Orthorhombic TbFe4Si2 from first principles

The starting structure is Materials Project mp-1208545.

VASP relaxed the atoms and the lattice in PBE, with PBE PAW potentials (Si, Fe_pv, Tb_3), a 520 eV cutoff, Gaussian smearing of 0.1 eV and 7×4×2 k-points along the computed cell's own vectors. The spins are collinear and spin–orbit coupling is left out, so no moment has an orbital part. An atom's moment is the part within a sphere round it, so the atoms' moments needn't add up to the cell's. In a test, such moments on V to Ni lay typically 0.2 to 0.4 μB from measured ordered moments. In a test, a search of spin orders like the one below ended with antiparallel spins for three in four known antiferromagnets, and with parallel ones for seven in eight ferromagnets.

Computing times, on virtual CPUs of a shared server
Method | k-points | Work | Runs | Total CPU time
PBE (VASP) | 7×4×2 | 1 cell of 28 atoms, relaxed | 11 | 44 h
A total includes any relaxation, mostly from another method's geometry, and further runs for band edges, spin states, other properties or references, whose cells and meshes can differ.

The relaxed crystal lies within 0.1 Å of the higher symmetry Pnnm. In a test of crystals so near a higher symmetry, about one in twenty had stopped over 1 meV per atom short of its minimum. The 4f electrons of Tb are frozen in the core, as in Tb³⁺, so no computed moment includes theirs. By Hund's rules the free ion has 9 μB, from spin and orbit together, and a crystal's field can lower that. The PBE formation energy is against the pure elements, each relaxed by the same method, and has no fitted corrections. In a test on known compounds, such values lay typically 0.05 eV per atom from measured enthalpies, and over 0.18 in one case of ten. It doesn't show whether the crystal is stable against other compounds.

The crystal is orthorhombic (Pmn21). Its 28-atom cell in POSCAR format:
TbFe4Si2
1.0
0 0 3.7497
7.0708 0 0
0 14.3643 0
Si Fe Tb
8 16 4
Direct
0 0.2772 0.1416
0 0.7197 0.3583
0.5 0.7772 0.1084
0.5 0.2197 0.3917
0 0.2772 0.6416
0 0.7197 0.8583
0.5 0.7772 0.6084
0.5 0.2197 0.8917
0 0.5808 0.0732
0 0.4147 0.4261
0.5 0.654 0.4551
0.5 0.0808 0.1768
0.5 0.3542 0.0431
0.5 0.9147 0.3239
0 0.154 0.2949
0 0.8542 0.2069
0 0.5808 0.5732
0 0.4147 0.9261
0.5 0.654 0.9551
0.5 0.0808 0.6768
0.5 0.3542 0.5431
0.5 0.9147 0.8239
0 0.154 0.7949
0 0.8542 0.7069
0 0.9994 0.9996
0.5 0.4994 0.2504
0 0.9994 0.4996
0.5 0.4994 0.7504

Spin moments in μB, without the 4f electrons of Tb, in the same order of atoms:
PBE: −0.03 −0.04 −0.03 0.04 0.03 0.04 0.03 −0.04 1.30 −1.32 1.80 1.30 1.56 1.32 −1.80 1.56 −1.30 1.32 −1.80 −1.30 −1.56 −1.32 1.80 −1.56 −0.06 −0.06 0.06 0.06

Net spin moment of the 28-atom cell, without the 4f electrons of Tb: PBE gives 0.00 μB
Formation energy: PBE gives −0.460 eV/atom
Volume: PBE gives 13.60 Å³ per atom

In PBE the state given has antiparallel spins that cancel, and no gap or one of under 0.1 eV. Its spins started with sizes of 3 μB on Fe. The cell was doubled to hold this order. The crystal was first relaxed from a start with parallel spins, and two other patterns of signs were then tried at that geometry. The lower lay 10 meV per atom of Fe below the first state, so it was relaxed in its turn and is the one given. The first had parallel spins, with a net moment of 15.23 μB for this cell. An order that wasn't tried may lie lower. The relaxation kept the symmetry of the atoms and their starting spins. Any distortions of under 0.02 Å were then averaged out. The crystal started in the space group P42/mnm and ended in Pmn21. That change may belong to this one state at 0 K, and need not be seen in a sample.